Relaxed structures: Y2C3N6

In Y2C3N6, one Y atom in 8 was replaced by Ti or In. All runs used one cell of 44 atoms, in which the atoms and the lattice relaxed.

Ti substituting for Y in Y2C3N6 (R-3c), 1 in 8, spin-polarized, relaxed in r2SCAN:
{"group": "R3", "cell": {"a": 6.353, "c": 59.248}, "sites": [["C", "9b", 0, 0.7048, 0.3757], ["C", "9b", 0.0319, 0.3506, 0.7929], ["C", "9b", 0.0381, 0.3711, 0.2913], ["C", "9b", 0.0537, 0.6783, 0.54], ["N", "9b", 0.0055, 0.4087, 0.2718], ["N", "9b", 0.0057, 0.5962, 0.0228], ["N", "9b", 0.0058, 0.4003, 0.7735], ["N", "9b", 0.0232, 0.4229, 0.479], ["N", "9b", 0.0279, 0.6086, 0.5204], ["N", "9b", 0.0762, 0.3391, 0.3109], ["N", "9b", 0.0763, 0.7372, 0.0619], ["N", "9b", 0.084, 0.7454, 0.5596], ["Ti", "3a", 0, 0, 0.8319], ["Y", "3a", 0, 0, 0.0831], ["Y", "3a", 0, 0, 0.1678], ["Y", "3a", 0, 0, 0.3321], ["Y", "3a", 0, 0, 0.4193], ["Y", "3a", 0, 0, 0.5811], ["Y", "3a", 0, 0, 0.6683], ["Y", "3a", 0, 0, 0.9173]]}

Ti substituting for Y in Y2C3N6 (R-3c), 1 in 8, spin-polarized, relaxed in PBEsol:
{"group": "R3", "cell": {"a": 6.329, "c": 59.087}, "sites": [["C", "9b", 0.0001, 0.7084, 0.3757], ["C", "9b", 0.0391, 0.3512, 0.7927], ["C", "9b", 0.042, 0.3745, 0.2913], ["C", "9b", 0.0548, 0.6736, 0.5401], ["N", "9b", 0.0064, 0.5916, 0.0228], ["N", "9b", 0.007, 0.4143, 0.2717], ["N", "9b", 0.007, 0.4028, 0.7734], ["N", "9b", 0.0235, 0.4352, 0.4788], ["N", "9b", 0.025, 0.5986, 0.5205], ["N", "9b", 0.0819, 0.3398, 0.3109], ["N", "9b", 0.0819, 0.7416, 0.062], ["N", "9b", 0.0877, 0.7474, 0.5597], ["Ti", "3a", 0, 0, 0.8323], ["Y", "3a", 0, 0, 0.083], ["Y", "3a", 0, 0, 0.1675], ["Y", "3a", 0, 0, 0.3321], ["Y", "3a", 0, 0, 0.4195], ["Y", "3a", 0, 0, 0.5809], ["Y", "3a", 0, 0, 0.6684], ["Y", "3a", 0, 0, 0.9175]]}

In substituting for Y in Y2C3N6 (R-3c), 1 in 8, relaxed in r2SCAN:
{"group": "R3", "cell": {"a": 6.409, "c": 59.273}, "sites": [["C", "9b", 0.0001, 0.7062, 0.3754], ["C", "9b", 0.0005, 0.2945, 0.6249], ["C", "9b", 0.0355, 0.3593, 0.7923], ["C", "9b", 0.0514, 0.6778, 0.5406], ["In", "3a", 0, 0, 0.8317], ["N", "9b", 0.0054, 0.4115, 0.2721], ["N", "9b", 0.0055, 0.413, 0.4785], ["N", "9b", 0.0055, 0.4025, 0.7729], ["N", "9b", 0.0062, 0.5939, 0.0226], ["N", "9b", 0.0182, 0.6046, 0.5212], ["N", "9b", 0.0783, 0.3395, 0.311], ["N", "9b", 0.0787, 0.7394, 0.0615], ["N", "9b", 0.0871, 0.7485, 0.5601], ["Y", "3a", 0, 0, 0.0825], ["Y", "3a", 0, 0, 0.1682], ["Y", "3a", 0, 0, 0.3319], ["Y", "3a", 0, 0, 0.4188], ["Y", "3a", 0, 0, 0.5815], ["Y", "3a", 0, 0, 0.6683], ["Y", "3a", 0, 0, 0.9175]]}

In substituting for Y in Y2C3N6 (R-3c), 1 in 8, relaxed in PBEsol:
{"group": "R3", "cell": {"a": 6.379, "c": 59.192}, "sites": [["C", "9b", 0.0081, 0.3038, 0.8744], ["C", "9b", 0.0127, 0.7209, 0.126], ["C", "9b", 0.0425, 0.3748, 0.0418], ["C", "9b", 0.0425, 0.6669, 0.2913], ["In", "3a", 0, 0, 0.1685], ["N", "9b", 0.0055, 0.5797, 0.7731], ["N", "9b", 0.0065, 0.5901, 0.2718], ["N", "9b", 0.0069, 0.4161, 0.0223], ["N", "9b", 0.0741, 0.3395, 0.5605], ["N", "9b", 0.0808, 0.3366, 0.8548], ["N", "9b", 0.0819, 0.7307, 0.8122], ["N", "9b", 0.0831, 0.339, 0.0612], ["N", "9b", 0.0837, 0.7435, 0.3107], ["Y", "3a", 0, 0, 0.0824], ["Y", "3a", 0, 0, 0.3316], ["Y", "3a", 0, 0, 0.4184], ["Y", "3a", 0, 0, 0.5812], ["Y", "3a", 0, 0, 0.6682], ["Y", "3a", 0, 0, 0.8317], ["Y", "3a", 0, 0, 0.9176]]}
